WRuAl (I4mm)

This crystal was derived from MoRuAl (I4mm) by replacing Mo by W.

Method
We optimised the atoms and lattice with plane-wave r2SCAN in our DFT code, keeping the symmetry. For comparison we relaxed it with PBEsol (our DFT code).

Computing times, on virtual CPUs of a shared AMD EPYC server
Method | k-points | One run
r2SCAN (our DFT code) | 13×13×13 | 41 s on 1 CPU
PBEsol (our DFT code) | 13×13×13 | 22 s on 1 CPU
TM (VASP) | 13×13×13 | not given
MS2 (GPAW) | 13×13×13 | not given
HSE06 (our DFT code) | 11×11×11 | 46 s on 4 CPUs
PBEsol+DMFT (w2dynamics) | 20×20×20 | not given
One run is the wall time to compute the 3-atom cell from scratch, at fixed geometry with those k-points, plus any analysis of its bands, orbitals and charges, which differs between methods. DMFT's k-points and times are for primitive cells, which can have fewer atoms, and one run covers its bands and all the iterations of its loop.

The plasma energy is the unscreened one, from the bands' slopes on the Fermi surface, which was sampled on a fine grid of its own, and not on the k-mesh. It is not the plasmon's energy, which is shifted by transitions between bands. Among metals that have been measured, Drude fits to optical data mostly come within 10% of such values for simple and noble metals. They are up to about 40% lower for transition metals and their compounds, and lower still for strongly correlated ones. The mean over directions is a root mean square. Spin-orbit coupling can matter with W: in tests on metals with 5d elements, it lowered the plasma energy by 5% typically and 17% at most. The product ρλ of resistivity and mean free path follows from the Fermi surface alone, which was sampled on a fine grid of its own, and not on the k-mesh. It assumes one mean free path λ for all electrons, and gives neither ρ nor λ by itself. The smaller it is, the less resistivity a thin film's or wire's surfaces add. As a guide to real films it is rough: among metals that have been measured, fits to resistivity against thickness match it for some, and are larger for most, at times tenfold. The mean over directions is a harmonic one. Spin-orbit coupling can matter with W: in tests on W and Pt, it raised ρλ by 10 to 25%. The resistivity is only the part that phonons cause in a perfect, ordered crystal, by the Boltzmann equation with harmonic phonons and no thermal expansion. In tests, half of 74 compounds measured 1.1 to 2 times r2SCAN's value, or 1.2 to 2.1 times PBEsol's, in part from their defects. A quarter measured more, carbides often several times as much, and a few about a third less than was computed. Spin-orbit coupling is left out, and can matter with W: in tests with Ta, W, Re, Ir and Pt, leaving it out put the resistivity 4 to 36% low. The mean over directions is the inverse of the mean conductivity, and is near a polycrystal's value.

Structure
Tetragonal, I4mm (No. 107), with a = 2.942 Å, c = 9.866 Å
Al 2a (0, 0, 0.321)
W 2a (0, 0, 0.001)
Ru 2a (0, 0, 0.666)

Properties
Method | Volume per atom (Å³) | Resistivity from phonons at 300 K (mean over directions), in μΩ cm | Drude plasma energy (mean over directions), in eV | Resistivity times mean free path, ρλ (mean over directions), in 10⁻¹⁶ Ω m²
r2SCAN | 14.23 | 15.1 | 4.77 | 12.1
PBEsol | 14.11 | 14.7 | 4.70 | 12.0

It has no band gap in r2SCAN, and the states at the Fermi level are mainly W d and Ru d. It has none in HSE06 either. Dynamical mean-field theory (PBEsol+DMFT in w2dynamics; U = 4.7 eV and J = 0.62 eV on Ru d) describes the paramagnet at 600 K. Such results depend on U and J. The paramagnet is a Fermi liquid. It has a mass enhancement of 1.1 and no large unscreened d moment.

Stability
At 0 K, r2SCAN finds no imaginary vibration in a supercell of 375 atoms.